Computed properties of GeInGa3Te7 (P3m1)

This crystal was derived from GeBiSb3Te7 (P3m1; itself made from GeSb4Te7 by substitution) by replacing Sb by Ga, then replacing Bi by In.

Method
Structure relaxed by r2SCAN+rVV10 in our DFT code. Also run on that structure: rev-vdW-DF2 (VASP). Relaxed separately: rVV10 (our DFT code).

Computing times, on virtual CPUs of a shared Intel Xeon (Granite Rapids) server
Method | k-points | One run
r2SCAN+rVV10 (our DFT code) | 9×9×2 | 2.3 min on 4 CPUs
r2SCAN+rVV10 (VASP) | 9×9×2 | not given
rVV10 (our DFT code) | 9×9×2 | 4.4 min on 1 CPU
rev-vdW-DF2 (VASP) | 9×9×2 | not given
LAK (VASP) | 9×9×2 | not given
One run is the wall time to compute the 12-atom cell from scratch, at fixed geometry with those k-points, plus any analysis of its bands, orbitals and charges, which differs between methods.

A machine-learned potential finds that this structure, once disturbed, distorts and gains at least 14 meV per atom. The density of states is a broadened average over interpolated bands, and can be 20% or more from the value at the Fermi level itself.

Structure
data_GeInGa3Te7
_symmetry_space_group_name_H-M 'P3m1'
_symmetry_Int_Tables_number 156
_cell_length_a 4.072
_cell_length_b 4.072
_cell_length_c 23.401
_cell_angle_alpha 90
_cell_angle_beta 90
_cell_angle_gamma 120
loop_
_atom_site_label
_atom_site_fract_x
_atom_site_fract_y
_atom_site_fract_z
Ge1 0 0 0.5014
Ga1 0.6667 0.3333 0.6575
Ga2 0.6667 0.3333 0.9133
Ga3 0.3333 0.6667 0.3451
Te1 0.6667 0.3333 0.1486
Te2 0.3333 0.6667 0.8551
Te3 0 0 0.2879
Te4 0.3333 0.6667 0.5734
Te5 0.6667 0.3333 0.4294
Te6 0 0 0.9949
Te7 0 0 0.7148
In1 0.3333 0.6667 0.0787

Properties
Formation energy (eV/atom): r2SCAN+rVV10 gives −0.216, rVV10 gives −0.152
Volume per atom (Å³): r2SCAN+rVV10 gives 28.01, rVV10 gives 29.19
Density of states within 0.4 eV of E_F (states/eV per atom): r2SCAN+rVV10 gives 0.35, rVV10 gives 0.49, rev-vdW-DF2 gives 0.41

It has no band gap in r2SCAN+rVV10, and the states at the Fermi level are mainly Te p.